Relaxed structures: K2TlInO4

One point defect at a time was put into K2TlInO4: O vacancy (next to 2 In and 1 Tl); Tl vacancy; In-on-Tl antisite. The perfect cell has 32 atoms. Its lattice was held, and the atoms relaxed.

K2TlInO4 (P2/m), relaxed in PBEsol:
{"group": "P2/m", "cell": {"a": 5.858, "b": 3.375, "c": 6.367, "beta": 107.81}, "sites": [["In", "1g", 0.5, 0, 0.5], ["K", "1a", 0, 0, 0], ["K", "1e", 0.5, 0.5, 0], ["O", "2m", 0.2423, 0, 0.6941], ["O", "2n", 0.2796, 0.5, 0.309], ["Tl", "1f", 0, 0.5, 0.5]]}

K2TlInO4 (P2/m), relaxed in r2SCAN+D3(BJ)-ATM:
{"group": "P2/m", "cell": {"a": 5.846, "b": 3.366, "c": 6.384, "beta": 107.71}, "sites": [["In", "1g", 0.5, 0, 0.5], ["K", "1a", 0, 0, 0], ["K", "1e", 0.5, 0.5, 0], ["O", "2m", 0.2422, 0, 0.6929], ["O", "2n", 0.2803, 0.5, 0.3102], ["Tl", "1f", 0, 0.5, 0.5]]}

A neutral O vacancy (next to 2 In and 1 Tl) in K2TlInO4 (P2/m), 32-atom cell, relaxed in r2SCAN:
31
Lattice="3.9167 0 6.1035 -5.8608 6.7493 0.0031 -5.8608 -6.7493 0.0031" pbc="T T T"
K -2.961 -1.792 0.039
K -8.822 -1.583 0.042
K -2.956 1.687 0.018
O -2.076 -0.125 1.828
O -2.076 3.5 1.828
O -2.127 -3.417 1.93
O -4.828 -1.707 1.924
O -7.988 0.043 1.933
O -4.847 1.687 1.879
O -4.828 5.082 1.924
Tl -0.653 1.687 2.713
In -3.874 0.053 3.046
Tl -6.865 1.687 3.036
In -3.874 3.321 3.046
Tl -6.821 -1.721 3.057
Tl -0.961 -1.654 3.054
In -3.873 -3.222 3.225
In -3.873 6.596 3.225
O -3.088 -5.062 4.185
O -5.828 0.025 4.204
O -2.963 1.687 4.166
O -5.828 3.35 4.204
O -5.72 -3.275 4.315
O -2.961 -1.607 4.286
O 0.141 -0.1 4.312
O -2.961 4.982 4.286
K -4.848 1.687 6.047
K -1.996 -3.268 6.054
K -1.892 0.058 6.055
K -1.892 3.317 6.055
K -1.996 6.643 6.054

A neutral O vacancy (next to 2 In and 1 Tl) in K2TlInO4 (P2/m), 32-atom cell, relaxed in PBEsol:
31
Lattice="3.9146 0 6.0593 -5.8584 6.7493 0.0036 -5.8584 -6.7493 0.0036" pbc="T T T"
K -2.958 -1.791 0.035
K -8.817 -1.584 0.039
K -2.952 1.687 0.019
O -2.074 -0.125 1.8
O -2.074 3.5 1.8
O -2.121 -3.418 1.904
O -4.832 -1.71 1.894
O -7.979 0.043 1.907
O -4.845 1.687 1.854
O -4.832 5.084 1.894
Tl -0.703 1.687 2.749
Tl -6.821 -1.715 3.035
Tl -0.962 -1.659 3.032
In -3.873 0.048 3.018
Tl -6.861 1.687 3.018
In -3.873 3.327 3.018
In -3.878 -3.229 3.194
In -3.878 6.604 3.194
O -2.932 1.687 4.131
O -3.082 -5.062 4.164
O -5.818 0.028 4.186
O -5.818 3.347 4.186
O -5.725 -3.274 4.296
O -2.959 -1.614 4.263
O 0.134 -0.101 4.293
O -2.959 4.989 4.263
K -1.998 -3.283 6.019
K -1.891 0.049 6.013
K -4.828 1.687 5.998
K -1.891 3.326 6.013
K -1.998 6.658 6.019

A neutral O vacancy (next to 2 In and 1 Tl) in K2TlInO4 (P2/m), 32-atom cell, relaxed in r2SCAN+D3(BJ)-ATM:
31
Lattice="3.9066 0 6.0797 -5.8455 6.7315 0.003 -5.8455 -6.7315 0.003" pbc="T T T"
K -2.953 -1.783 0.037
K -8.799 -1.582 0.04
K -2.95 1.683 0.018
O -2.066 -0.118 1.819
O -2.066 3.484 1.819
O -2.12 -3.408 1.916
O -4.815 -1.701 1.911
O -7.965 0.042 1.919
O -4.835 1.683 1.87
O -4.815 5.067 1.911
Tl -0.64 1.683 2.696
Tl -6.805 -1.716 3.045
Tl -0.959 -1.65 3.042
In -3.862 0.054 3.036
Tl -6.845 1.683 3.024
In -3.862 3.312 3.036
In -3.866 -3.217 3.208
In -3.866 6.583 3.208
O -3.076 -5.049 4.172
O -5.813 0.023 4.193
O -2.957 1.683 4.158
O -5.813 3.342 4.193
O -5.71 -3.271 4.299
O -2.955 -1.605 4.271
O 0.135 -0.095 4.297
O -2.955 4.971 4.271
K -1.988 -3.261 6.03
K -1.892 0.058 6.035
K -4.843 1.683 6.03
K -1.892 3.307 6.035
K -1.988 6.627 6.03

A neutral Tl vacancy in K2TlInO4 (P2/m), 32-atom cell, spin-polarized, relaxed in r2SCAN:
{"group": "C2/m", "cell": {"a": 11.722, "b": 13.499, "c": 7.252, "beta": 122.66}, "sites": [["In", "8j", 0.2463, 0.3754, 0.4898], ["K", "2a", 0, 0, 0], ["K", "2b", 0, 0.5, 0], ["K", "4g", 0, 0.2374, 0], ["K", "8j", 0.2377, 0.3779, 0.9833], ["O", "4i", 0.2362, 0, 0.696], ["O", "4i", 0.2445, 0, 0.3037], ["O", "8j", 0.0257, 0.1244, 0.3174], ["O", "8j", 0.03, 0.3623, 0.2933], ["O", "8j", 0.2316, 0.2521, 0.6881], ["Tl", "2c", 0, 0, 0.5], ["Tl", "4h", 0, 0.2572, 0.5]]}

A neutral Tl vacancy in K2TlInO4 (P2/m), 32-atom cell, spin-polarized, relaxed in PBEsol:
{"group": "C2/m", "cell": {"a": 11.717, "b": 13.499, "c": 7.214, "beta": 122.83}, "sites": [["In", "8j", 0.247, 0.3765, 0.4926], ["K", "2a", 0, 0, 0], ["K", "2b", 0, 0.5, 0], ["K", "4g", 0, 0.2371, 0], ["K", "8j", 0.2374, 0.3784, 0.9811], ["O", "4i", 0.2363, 0, 0.6989], ["O", "4i", 0.2444, 0, 0.3029], ["O", "8j", 0.024, 0.1244, 0.3151], ["O", "8j", 0.0298, 0.3611, 0.2915], ["O", "8j", 0.2317, 0.2511, 0.6893], ["Tl", "2c", 0, 0, 0.5], ["Tl", "4h", 0, 0.2562, 0.5]]}

A neutral Tl vacancy in K2TlInO4 (P2/m), 32-atom cell, spin-polarized, relaxed in r2SCAN+D3(BJ)-ATM:
{"group": "C2/m", "cell": {"a": 11.691, "b": 13.463, "c": 7.227, "beta": 122.69}, "sites": [["In", "8j", 0.2461, 0.3752, 0.4896], ["K", "2a", 0, 0, 0], ["K", "2b", 0, 0.5, 0], ["K", "4g", 0, 0.2377, 0], ["K", "8j", 0.2381, 0.3778, 0.984], ["O", "4i", 0.2363, 0, 0.6963], ["O", "4i", 0.2449, 0, 0.3033], ["O", "8j", 0.0254, 0.1245, 0.3166], ["O", "8j", 0.0294, 0.3628, 0.293], ["O", "8j", 0.2321, 0.2521, 0.6892], ["Tl", "2c", 0, 0, 0.5], ["Tl", "4h", 0, 0.2574, 0.5]]}

A neutral In-on-Tl antisite in K2TlInO4 (P2/m), 32-atom cell, relaxed in r2SCAN:
{"group": "C2/m", "cell": {"a": 11.722, "b": 13.499, "c": 7.252, "beta": 122.66}, "sites": [["In", "2d", 0, 0.5, 0.5], ["In", "8j", 0.2487, 0.3755, 0.5012], ["K", "2a", 0, 0, 0], ["K", "2b", 0, 0.5, 0], ["K", "4g", 0, 0.2528, 0], ["K", "8j", 0.2495, 0.1249, 0.9995], ["O", "4i", 0.2275, 0.5, 0.686], ["O", "4i", 0.2345, 0, 0.6871], ["O", "8j", 0.0229, 0.3796, 0.313], ["O", "8j", 0.0255, 0.1254, 0.3075], ["O", "8j", 0.2353, 0.2494, 0.6888], ["Tl", "2c", 0, 0, 0.5], ["Tl", "4h", 0, 0.2507, 0.5]]}

A neutral In-on-Tl antisite in K2TlInO4 (P2/m), 32-atom cell, relaxed in PBEsol:
{"group": "C2/m", "cell": {"a": 11.717, "b": 13.499, "c": 7.214, "beta": 122.83}, "sites": [["In", "2d", 0, 0.5, 0.5], ["In", "8j", 0.2488, 0.3755, 0.5011], ["K", "2a", 0, 0, 0], ["K", "2b", 0, 0.5, 0], ["K", "4g", 0, 0.2526, 0], ["K", "8j", 0.2495, 0.1249, 0.9996], ["O", "4i", 0.2281, 0.5, 0.688], ["O", "4i", 0.235, 0, 0.6891], ["O", "8j", 0.0222, 0.3795, 0.311], ["O", "8j", 0.0248, 0.1254, 0.3057], ["O", "8j", 0.2358, 0.2494, 0.6906], ["Tl", "2c", 0, 0, 0.5], ["Tl", "4h", 0, 0.2507, 0.5]]}

A neutral In-on-Tl antisite in K2TlInO4 (P2/m), 32-atom cell, relaxed in r2SCAN+D3(BJ)-ATM:
{"group": "C2/m", "cell": {"a": 11.691, "b": 13.463, "c": 7.227, "beta": 122.69}, "sites": [["In", "2d", 0, 0.5, 0.5], ["In", "8j", 0.2487, 0.3755, 0.5012], ["K", "2a", 0, 0, 0], ["K", "2b", 0, 0.5, 0], ["K", "4g", 0, 0.2529, 0], ["K", "8j", 0.2494, 0.1249, 0.9995], ["O", "4i", 0.2277, 0.5, 0.6867], ["O", "4i", 0.2347, 0, 0.6878], ["O", "8j", 0.0226, 0.3796, 0.3123], ["O", "8j", 0.0253, 0.1254, 0.3067], ["O", "8j", 0.2355, 0.2494, 0.6894], ["Tl", "2c", 0, 0, 0.5], ["Tl", "4h", 0, 0.2507, 0.5]]}
